Relaxed structures: Ga2Al3N5

Hydrostatic pressure was applied to Ga2Al3N5. The atoms and the lattice relaxed at each pressure.

Ga2Al3N5 (R3m), at 2 GPa, relaxed in r2SCAN (VASP):
{"group": "R3m", "cell": {"a": 3.117, "c": 38.19}, "sites": [["Al", "3a", 0, 0, 0.4006], ["Al", "3a", 0, 0, 0.5999], ["Al", "3a", 0, 0, 0.7993], ["Ga", "3a", 0, 0, 0.0004], ["Ga", "3a", 0, 0, 0.1998], ["N", "3a", 0, 0, 0.0515], ["N", "3a", 0, 0, 0.251], ["N", "3a", 0, 0, 0.45], ["N", "3a", 0, 0, 0.649], ["N", "3a", 0, 0, 0.8485]]}

Ga2Al3N5 (R3m), at 2 GPa, relaxed in PBEsol (VASP):
{"group": "R3m", "cell": {"a": 3.119, "c": 38.189}, "sites": [["Al", "3a", 0, 0, 0.4005], ["Al", "3a", 0, 0, 0.5999], ["Al", "3a", 0, 0, 0.7994], ["Ga", "3a", 0, 0, 0.0003], ["Ga", "3a", 0, 0, 0.1998], ["N", "3a", 0, 0, 0.0514], ["N", "3a", 0, 0, 0.2509], ["N", "3a", 0, 0, 0.45], ["N", "3a", 0, 0, 0.6491], ["N", "3a", 0, 0, 0.8487]]}

Ga2Al3N5 (R3m), at 4 GPa, relaxed in r2SCAN (VASP):
{"group": "R3m", "cell": {"a": 3.108, "c": 38.073}, "sites": [["Al", "3a", 0, 0, 0.4006], ["Al", "3a", 0, 0, 0.5999], ["Al", "3a", 0, 0, 0.7993], ["Ga", "3a", 0, 0, 0.0004], ["Ga", "3a", 0, 0, 0.1998], ["N", "3a", 0, 0, 0.0515], ["N", "3a", 0, 0, 0.251], ["N", "3a", 0, 0, 0.45], ["N", "3a", 0, 0, 0.649], ["N", "3a", 0, 0, 0.8485]]}

Ga2Al3N5 (R3m), at 4 GPa, relaxed in PBEsol (VASP):
{"group": "R3m", "cell": {"a": 3.109, "c": 38.067}, "sites": [["Al", "3a", 0, 0, 0.2006], ["Al", "3a", 0, 0, 0.4001], ["Al", "3a", 0, 0, 0.5995], ["Ga", "3a", 0, 0, 0.8001], ["Ga", "3a", 0, 0, 0.9997], ["N", "3a", 0, 0, 0.1513], ["N", "3a", 0, 0, 0.3509], ["N", "3a", 0, 0, 0.55], ["N", "3a", 0, 0, 0.7491], ["N", "3a", 0, 0, 0.9486]]}

Ga2Al3N5 (R3m), at 6 GPa, relaxed in r2SCAN (VASP):
{"group": "R3m", "cell": {"a": 3.099, "c": 37.96}, "sites": [["Al", "3a", 0, 0, 0.4006], ["Al", "3a", 0, 0, 0.5999], ["Al", "3a", 0, 0, 0.7993], ["Ga", "3a", 0, 0, 0.0004], ["Ga", "3a", 0, 0, 0.1998], ["N", "3a", 0, 0, 0.0515], ["N", "3a", 0, 0, 0.251], ["N", "3a", 0, 0, 0.45], ["N", "3a", 0, 0, 0.649], ["N", "3a", 0, 0, 0.8484]]}

Ga2Al3N5 (R3m), at 6 GPa, relaxed in PBEsol (VASP):
{"group": "R3m", "cell": {"a": 3.1, "c": 37.949}, "sites": [["Al", "3a", 0, 0, 0.4005], ["Al", "3a", 0, 0, 0.5999], ["Al", "3a", 0, 0, 0.7994], ["Ga", "3a", 0, 0, 0.0003], ["Ga", "3a", 0, 0, 0.1999], ["N", "3a", 0, 0, 0.0514], ["N", "3a", 0, 0, 0.2509], ["N", "3a", 0, 0, 0.45], ["N", "3a", 0, 0, 0.6491], ["N", "3a", 0, 0, 0.8487]]}
